Relaxed structures: InGa2Al2Sb5

One point defect at a time was put into InGa2Al2Sb5: Ga-on-Al antisite (site 2 of 2); Al-on-Ga antisite (site 2 of 2). The perfect cell has 30 atoms. Its lattice was held, and the atoms relaxed.

InGa2Al2Sb5 (Cm), relaxed in PBE (VASP):
{"group": "Cm", "cell": {"a": 7.724, "b": 4.46, "c": 18.392, "beta": 98.05}, "sites": [["Al", "2a", 0.0991, 0.5, 0.7977], ["Al", "2a", 0.4981, 0.5, 0.9941], ["Ga", "2a", 0.2006, 0, 0.6019], ["Ga", "2a", 0.3023, 0.5, 0.4068], ["In", "2a", 0.3997, 0, 0.1987], ["Sb", "2a", 0.0498, 0.5, 0.6497], ["Sb", "2a", 0.1514, 0, 0.4543], ["Sb", "2a", 0.2532, 0.5, 0.2593], ["Sb", "2a", 0.3473, 0, 0.0418], ["Sb", "2a", 0.4484, 0.5, 0.8458]]}

A neutral Ga-on-Al antisite (site 2 of 2) in InGa2Al2Sb5 (Cm), 30-atom cell, relaxed in PBE (VASP):
30
Lattice="0 7.7244 0 6.6895 3.8622 0 -2.2298 -1.2874 -18.2108" pbc="T T T"
Sb 2.23 1.287 -17.452
Sb 0 5.15 -17.452
Sb 4.46 5.15 -17.452
In 2.229 1.287 -14.593
In -0.001 5.149 -14.593
In 4.459 5.149 -14.592
Sb -0.001 -0.001 -13.489
Sb 2.229 3.862 -13.49
Sb 4.459 7.724 -13.489
Ga 0 0 -10.804
Ga 2.229 3.862 -10.804
Ga 4.459 7.724 -10.804
Sb -0.001 2.574 -9.938
Sb 4.46 2.576 -9.938
Sb 2.231 6.436 -9.938
Ga 0 2.575 -7.248
Ga 4.46 2.574 -7.247
Ga 2.229 6.437 -7.247
Sb 2.23 1.287 -6.378
Sb 0 5.15 -6.378
Sb 4.46 5.15 -6.376
Al 2.231 1.288 -3.683
Ga 4.46 5.15 -3.687
Al 0.001 5.15 -3.683
Sb -0.001 0.002 -2.808
Sb 2.234 3.864 -2.808
Sb 4.461 7.722 -2.808
Al -0.001 0.001 -0.109
Al 2.231 3.863 -0.109
Al 4.46 7.723 -0.109

A neutral Al-on-Ga antisite (site 2 of 2) in InGa2Al2Sb5 (Cm), 30-atom cell, relaxed in PBE (VASP):
30
Lattice="0 7.7244 0 6.6895 3.8622 0 -2.2298 -1.2874 -18.2108" pbc="T T T"
Sb 2.229 1.287 -17.451
Sb 0 5.149 -17.45
Sb 4.459 5.149 -17.451
In 2.227 1.288 -14.593
In 4.459 5.147 -14.593
In 0.001 5.15 -14.592
Sb -0.001 0 -13.489
Sb 2.229 3.862 -13.489
Sb 4.459 7.724 -13.497
Ga 0 0 -10.803
Ga 2.23 3.863 -10.803
Al 4.46 7.725 -10.813
Sb 0.002 2.574 -9.937
Sb 4.46 2.577 -9.937
Sb 2.229 6.436 -9.937
Ga 0.001 2.574 -7.245
Ga 4.46 2.576 -7.245
Ga 2.228 6.436 -7.245
Sb 2.23 1.288 -6.378
Sb 0 5.149 -6.378
Sb 4.46 5.149 -6.378
Al 2.231 1.288 -3.683
Al 4.461 5.15 -3.683
Al 0.001 5.15 -3.683
Sb 0.001 0.001 -2.808
Sb 2.231 3.863 -2.808
Sb 4.461 7.725 -2.808
Al 0 0 -0.107
Al 2.229 3.862 -0.107
Al 4.459 7.724 -0.108
